Computed properties of InB3P3As (P3m1)

InB3P3As was derived from InGa3P3As (P3m1; itself made from GaP by substitution) by replacing Ga by B.

How was it computed?
r2SCAN: meta-GGA DFT (our DFT code), gave the structure
PBEsol: plane-wave DFT (our DFT code), relaxed for itself

Computing times, on virtual CPUs of a shared Intel Xeon server
Method | k-points | One run
r2SCAN (our DFT code) | 11×11×3 | 68 s on 1 CPU
r2SCAN (VASP) | 11×11×3 | not given
PBEsol (our DFT code) | 11×11×3 | 35 s on 1 CPU
SCAN+rVV10 (VASP) | 11×11×3 | not given
r2SCAN+rVV10 (VASP) | 11×11×3 | not given
HISS (our DFT code) | 10×10×3 | 1.7 min on 4 CPUs
HSE06 (our DFT code) | 10×10×3 | 1.8 min on 4 CPUs
One run is the wall time to compute the 8-atom cell from scratch, at fixed geometry with those k-points, plus any analysis of its bands, orbitals and charges, which differs between methods.

An atom moved by 1.2 Å as the cell relaxed, so its bonds may not be those that it was built with. The cell's proportions changed by 32% as it relaxed. A machine-learned potential finds that this structure, once disturbed, distorts and gains at least 115 meV per atom. The formation energy's elemental references include orthorhombic P. The density of states is a broadened average over interpolated bands, and can be 20% or more from the value at the Fermi level itself.

Where are the atoms?
The crystal is trigonal (P3m1). Its primitive cell in fractional coordinates:
a, b, c = 3.197, 3.197, 14.143 Å; α, β, γ = 90°, 90°, 120°
P 0.6667 0.3333 0.4472
P 0.3333 0.6667 0.2595
P 0.6667 0.3333 0.8317
B 0.6667 0.3333 0.3061
B 0.6667 0.3333 0.6978
B 0.3333 0.6667 0.4936
As 0.3333 0.6667 0.6411
In 0.3333 0.6667 0.071

What does the calculation predict?
Property | Method and value
Formation energy (eV/atom) | r2SCAN gives −0.068, PBEsol gives −0.035
Volume per atom (Å³) | r2SCAN gives 15.64, PBEsol gives 15.19
Density of states at E_F (states/eV per atom) | r2SCAN gives 0.18, PBEsol gives 0.20
Highest phonon at Γ (cm⁻¹) | r2SCAN gives 775, PBEsol gives 767

It has no band gap in r2SCAN. It has none in HISS or HSE06 either. The tight-binding model GFN1-xTB has no result, as it relaxes the crystal to another structure.

What is known of its stability?
At 0 K, r2SCAN finds no imaginary vibration at the zone centre, though PBEsol finds it unstable against strain.